Zn6SSe5 (R3)

Zn6SSe5 was built from Cd6SSe5 (R3; itself made from CdSe by substitution) by replacing Cd by Zn.

Structure relaxed by r2SCAN in our DFT code. Also run on that structure: the hybrid PBE0 (VASP). Relaxed separately: PBEsol (our DFT code) and the machine-learned potential SevenNet-l3i5.

Computing times, on virtual CPUs of a shared Intel Xeon (Granite Rapids) server
Method | k-points | One run
r2SCAN (our DFT code) | 4×4×4 | 2.7 min on 1 CPU
PBEsol (our DFT code) | 4×4×4 | 1.8 min on 1 CPU
r2SCAN+D3(BJ) (our DFT code) | 4×4×4 | 61 s on 1 CPU
PBE0 (VASP) | 2×2×2 | not given
SevenNet-l3i5 | n/a | under 1 s on 1 CPU
One run is the wall time to compute the 12-atom cell from scratch, at fixed geometry with those k-points, plus any analysis of its bands, orbitals and charges, which differs between methods.

The formation energy's elemental references include the S8 molecule.

Property | r2SCAN | PBE0 | PBEsol | SevenNet-l3i5
Band gap (eV) | 2.02 | 3.31 | 1.39 | n/a
Formation energy (eV/atom) | −0.864 | n/a | −0.688 | −0.722
Volume per atom (Å³) | 22.20 | n/a | 21.81 | 23.13
Mean static permittivity | n/a | n/a | 9.8 | n/a
Bulk modulus (GPa) | 67 | n/a | 67 | 59
Harmonic-mean electron mass (m_e) | 0.139 | n/a | 0.108 | n/a
Harmonic-mean hole mass (m_e) | 0.36 | n/a | 0.29 | n/a
Mean electronic permittivity | n/a | n/a | 7.06 | n/a
Shear modulus (GPa) | 30 | n/a | 29 | 23
Debye temperature from elasticity (K) | 288 | n/a | 282 | 251
Highest TO phonon at Γ (cm⁻¹) | n/a | n/a | 294 | 266

In r2SCAN the gap is direct; the valence edge is mainly Se p; the conduction edge is mainly Zn s and Se s.

At 0 K, PBEsol finds no imaginary vibration at the zone centre.

The crystal is trigonal, R3 (No. 146, hexagonal axes), with a = 6.870 Å, c = 19.548 Å. Its sites are S 3a (0, 0, 0.1248); Se 9b (0.3336, 0.3308, 0.2915), 3a (0, 0, 0.4600), 3a (0, 0, 0.7908); Zn 9b (0.3232, 0.3209, 0.1657), 3a (0, 0, 0.3352), 3a (0, 0, 0.6654), 3a (0, 0, 0.0040).